Relaxed structures: CdHg2STe2

Superlattices of CdHg2STe2 and ZnHg2STe2 were built with (0001) interfaces. Each has n planes of Cd and then n of Zn, and n was varied. Indices refer to the conventional cell of the ordered crystal (P3m1). Each stands free: its atoms and lattice relaxed, so the two kinds of layer share one in-plane lattice. The two pure crystals are given unstrained, in the same structure.

ZnCdHg4S2Te4 (P3m1), 2 + 2 superlattice, unstable to distortion according to a learned potential, relaxed in PBE (GPAW):
{"group": "P3m1", "cell": {"a": 4.483, "c": 44.164}, "sites": [["Cd", "1a", 0, 0, 0.67], ["Cd", "1a", 0, 0, 0.9239], ["Hg", "1b", "1/3", "2/3", 0.2437], ["Hg", "1b", "1/3", "2/3", 0.4897], ["Hg", "1b", "1/3", "2/3", 0.7441], ["Hg", "1b", "1/3", "2/3", 0.9979], ["Hg", "1c", "2/3", "1/3", 0.0875], ["Hg", "1c", "2/3", "1/3", 0.3334], ["Hg", "1c", "2/3", "1/3", 0.5796], ["Hg", "1c", "2/3", "1/3", 0.8337], ["S", "1b", "1/3", "2/3", 0.1851], ["S", "1b", "1/3", "2/3", 0.4312], ["S", "1b", "1/3", "2/3", 0.6853], ["S", "1b", "1/3", "2/3", 0.9392], ["Te", "1a", 0, 0, 0.1128], ["Te", "1a", 0, 0, 0.3588], ["Te", "1a", 0, 0, 0.6053], ["Te", "1a", 0, 0, 0.8592], ["Te", "1c", "2/3", "1/3", 0.0234], ["Te", "1c", "2/3", "1/3", 0.2695], ["Te", "1c", "2/3", "1/3", 0.5156], ["Te", "1c", "2/3", "1/3", 0.7695], ["Zn", "1a", 0, 0, 0.1729], ["Zn", "1a", 0, 0, 0.4189]]}
